Relaxed structures: LaBi2FeO6

In LaBi2FeO6, one Bi atom in 6 (6-fold site) was replaced by Ge or Cd. All runs used one cell of 30 atoms, in which the atoms and the lattice relaxed.

Ge substituting for Bi (6-fold site) in LaBi2FeO6 (R3), 1 in 6, spin-polarized, relaxed in PBEsol:
30
Lattice="-5.7543 0 0 2.8771 -4.9833 0 0 0 14.8407" pbc="T T T"
Bi 0 0 0.151
La 0 -3.322 0.931
O 1.356 -4.878 1.886
O -2.025 -3.718 1.886
O 0.67 -1.37 1.886
Bi -2.877 -1.661 2.693
Fe 0 0 3.359
O -3.541 -3.264 4.229
O -1.157 -1.435 4.229
O -3.933 -0.284 4.229
Bi 0 -3.322 4.992
La -2.877 -1.661 6.147
O 1.187 -4.705 6.729
O -1.791 -3.659 6.729
O 0.604 -1.602 6.729
Ge 0 0 7.646
Fe 0 -3.322 8.024
O -1.267 -4.813 8.865
O 1.925 -3.674 8.865
O -0.658 -1.479 8.865
Bi -2.877 -1.661 9.845
La 0 0 10.758
O -2.083 -2.98 11.56
O -4.416 -1.689 11.56
O -2.132 -0.314 11.56
Bi 0 -3.322 12.473
Fe -2.877 -1.661 13.12
O -3.973 -3.015 14.032
O -1.157 -1.933 14.032
O -3.502 -0.035 14.032

Cd substituting for Bi (6-fold site) in LaBi2FeO6 (R3), 1 in 6, spin-polarized, relaxed in PBEsol:
30
Lattice="-5.8454 0 0 2.9227 -5.0622 0 0 0 14.2946" pbc="T T T"
Bi 0 0 0.063
La 0 -3.375 0.941
O 1.392 -5.007 1.783
O -2.11 -3.764 1.783
O 0.718 -1.353 1.783
Bi -2.923 -1.687 2.603
Fe 0 0 3.25
O -3.448 -3.357 4.169
O -1.214 -1.308 4.169
O -4.106 -0.398 4.169
Bi 0 -3.375 4.73
La -2.923 -1.687 5.983
O 0.8 -4.62 6.46
O -1.478 -3.445 6.46
O 0.678 -2.06 6.46
Cd 0 0 6.879
Fe 0 -3.375 7.739
O -0.969 -4.667 8.653
O 1.603 -3.568 8.653
O -0.634 -1.89 8.653
Bi -2.923 -1.687 9.603
La 0 0 10.077
O -2.288 -3.123 11.212
O -4.484 -1.519 11.212
O -1.996 -0.42 11.212
Bi 0 -3.375 11.917
Fe -2.923 -1.687 12.697
O -0.567 -5.04 13.52
O 1.725 -3.033 13.52
O -1.158 -2.051 13.52
